Relaxed structures: TiSi

In TiSi, every Ti atom was replaced by V, Nb or Ta. Each began in the structure of TiSi, and the atoms and the lattice relaxed within its symmetry.

VSi (Pnma), unstable to distortion according to a learned potential, relaxed in r2SCAN-L (VASP):
{"group": "Pnma", "cell": {"a": 6.022, "b": 3.652, "c": 4.74}, "sites": [["Si", "4c", 0.0451, 0.25, 0.6493], ["V", "4c", 0.178, 0.25, 0.1355]]}

VSi (Pnma), unstable to distortion according to a learned potential, relaxed in HSE06 (our DFT code):
{"group": "Pnma", "cell": {"a": 5.983, "b": 3.616, "c": 4.716}, "sites": [["Si", "4c", 0.045, 0.25, 0.6518], ["V", "4c", 0.1791, 0.25, 0.1359]]}

NbSi (Pnma), relaxed in HSE06 (our DFT code):
{"group": "Pnma", "cell": {"a": 6.479, "b": 3.751, "c": 5.002}, "sites": [["Nb", "4c", 0.1781, 0.25, 0.1282], ["Si", "4c", 0.0438, 0.25, 0.6397]]}

VSi (Pnma), held on the lattice of TiSi, relaxed in r2SCAN (our DFT code):
{"group": "Pnma", "cell": {"a": 6.502, "b": 3.635, "c": 4.988}, "sites": [["Si", "4c", 0.045, 0.25, 0.6523], ["V", "4c", 0.1824, 0.25, 0.1335]]}

VSi (Pnma), held on the lattice of TiSi, relaxed in PBEsol (our DFT code):
{"group": "Pnma", "cell": {"a": 6.452, "b": 3.622, "c": 4.964}, "sites": [["Si", "4c", 0.0455, 0.25, 0.6535], ["V", "4c", 0.181, 0.25, 0.134]]}

VSi (Pnma), held on the lattice of TiSi, relaxed in r2SCAN-L (VASP):
{"group": "Pnma", "cell": {"a": 6.515, "b": 3.633, "c": 4.982}, "sites": [["Si", "4c", 0.0453, 0.25, 0.6521], ["V", "4c", 0.1822, 0.25, 0.1328]]}

VSi (Pnma), held on the lattice of TiSi, relaxed in HSE06 (our DFT code):
{"group": "Pnma", "cell": {"a": 6.465, "b": 3.616, "c": 4.982}, "sites": [["Si", "4c", 0.045, 0.25, 0.6557], ["V", "4c", 0.1839, 0.25, 0.135]]}
